Relaxed structures: NbWC

Films of NbWC with (11-20) faces were cut to different thicknesses. Each has the bulk's composition, and bare surfaces. The in-plane lattice was held at the bulk's, and all atoms relaxed.

The (11-20) surface of NbWC (P3m1), 4.6 Å film, relaxed in PBEsol (VASP):
9
Lattice="4.756 0 0 0 5.3315 0 0 0 16.0794" pbc="T T F"
C 0.053 2.66 6.506
Nb 3.598 0.96 6.559
W 1.165 4.346 6.767
C 4.697 0.076 8.04
W 1.236 1.775 8.04
Nb 3.458 3.541 8.04
W 1.165 4.346 9.312
Nb 3.598 0.96 9.52
C 0.053 2.66 9.573

The (11-20) surface of NbWC (P3m1), 6.2 Å film, relaxed in PBEsol (VASP):
12
Lattice="4.756 0 0 0 5.3315 0 0 0 17.6191" pbc="T T F"
C 0.056 2.695 6.491
Nb 3.54 0.983 6.586
W 1.213 4.33 6.753
C 0.003 0.013 8.041
W 1.201 1.734 7.982
Nb 3.499 3.574 8.017
Nb 3.499 0.908 9.602
C 0.003 2.679 9.578
W 1.201 4.4 9.637
W 1.213 1.664 10.866
Nb 3.54 3.648 11.033
C 0.056 0.029 11.128

The (11-20) surface of NbWC (P3m1), 7.7 Å film, relaxed in PBEsol (VASP):
15
Lattice="4.756 0 0 0 5.3315 0 0 0 19.1588" pbc="T T F"
C 0.077 2.688 6.488
Nb 3.56 0.986 6.59
W 1.221 4.327 6.763
C 4.753 0.02 8.025
W 1.204 1.754 8.011
Nb 3.482 3.566 8.006
Nb 3.552 0.889 9.579
C 0.015 2.652 9.579
W 1.133 4.43 9.579
C 4.753 0.02 11.134
W 1.204 1.754 11.148
Nb 3.482 3.566 11.153
W 1.221 4.327 12.396
Nb 3.56 0.986 12.569
C 0.077 2.688 12.671
